HfZrTaO6 (Cmmm)

HfZrTaO6 was modelled from HfZrTiO6 (I4mm; itself made from ZrO2 by substitution) by replacing Ti by Ta, then rearranging the Ta and Hf atoms into a pattern of space group Cmmm.

Method
VASP relaxed the cell in r2SCAN, with PBE PAW potentials (O, Zr_sv, Hf_pv, Ta_pv), a 520 eV cutoff, Gaussian smearing of 0.1 eV. A copy was also relaxed with the machine-learned potential SevenNet-0.

Computing times, on virtual CPUs of a shared Intel Xeon server
Method | k-points | One run
r2SCAN (VASP) | 6×6×6 | not given
r2SCAN (GPAW) | 6×6×6 | 20 min on 8 CPUs
MVS (VASP) | 6×6×6 | not given
SevenNet-0 | n/a | under 1 s on 1 CPU
One run is the wall time to compute the 18-atom cell from scratch, at fixed geometry with those k-points, plus any analysis of its bands, orbitals and charges, which differs between methods.

The density of states is a broadened average over interpolated bands, and can be 20% or more from the value at the Fermi level itself.

Structure
The crystal is orthorhombic (Cmmm). Its primitive cell in POSCAR format:
HfZrTaO6
1.0
3.5674 3.5674 0
3.5507 -3.5507 0
-1.7837 -1.7837 -7.5559
O Ta Hf Zr
12 2 2 2
Direct
0.3358 0.2494 0.1707
0.8349 0.7506 0.1707
0.5 0.2459 0.5
0 0.7541 0.5
0 0.2459 0.5
0.5 0.7541 0.5
0.1651 0.2494 0.8293
0.6642 0.7506 0.8293
0.6642 0.2494 0.8293
0.1651 0.7506 0.8293
0.8349 0.2494 0.1707
0.3358 0.7506 0.1707
0.6653 0 0.3307
0.3347 0 0.6693
0.1682 0.5 0.3364
0.8318 0.5 0.6636
0 0 0
0.5 0.5 0

Stability
At 0 K, SevenNet-0 finds it unstable, with imaginary vibration at the zone centre (down to 170i cm⁻¹). In r2SCAN another ordering, of space group I4mm, lies 8 meV/atom lower.

Properties
Formation energy (eV/atom): r2SCAN gives −3.361, SevenNet-0 gives −3.061
Volume per atom (Å³): r2SCAN gives 10.63, SevenNet-0 gives 10.89
Density of states within 0.4 eV of E_F (states/eV per atom): r2SCAN gives 0.51

It has no band gap in r2SCAN, and the states at the Fermi level are mainly Ta d. The hybrid HSE06 in the program VASP has no result, as it failed a test of convergence.